Relaxed structures: WMoS4

Biaxial strain was applied to a sheet of WMoS4 in its plane. Positive strain is tensile. Only the atoms relaxed in the strained cells.

A sheet of WMoS4, -1.5% biaxial strain in its plane, relaxed in PBEsol (GPAW):
6
Lattice="5.3636 0 0 0 3.0964 0 0 0 16.1394" pbc="T T F"
S 4.914 0 6.489
S 2.235 1.548 6.489
Mo 3.124 0 8.07
W 0.45 1.548 8.07
S 2.235 1.548 9.65
S 4.914 0 9.651

A sheet of WMoS4, -0.75% biaxial strain in its plane, relaxed in PBEsol (GPAW):
6
Lattice="5.4044 0 0 0 3.12 0 0 0 16.1394" pbc="T T F"
S 4.952 0 6.497
S 2.252 1.56 6.498
Mo 3.147 0 8.07
W 0.454 1.56 8.07
S 4.952 0 9.642
S 2.252 1.56 9.641

A sheet of WMoS4, +0.75% biaxial strain in its plane, relaxed in PBEsol (GPAW):
6
Lattice="5.4861 0 0 0 3.1671 0 0 0 16.1394" pbc="T T F"
S 5.028 0 6.514
S 2.284 1.584 6.515
Mo 3.194 0 8.07
W 0.461 1.584 8.07
S 5.028 0 9.625
S 2.284 1.584 9.625

A sheet of WMoS4, +1.5% biaxial strain in its plane, relaxed in PBEsol (GPAW):
6
Lattice="5.5269 0 0 0 3.1907 0 0 0 16.1394" pbc="T T F"
S 5.066 0 6.523
S 2.3 1.595 6.523
Mo 3.218 0 8.07
W 0.465 1.595 8.07
S 5.066 0 9.617
S 2.3 1.595 9.617
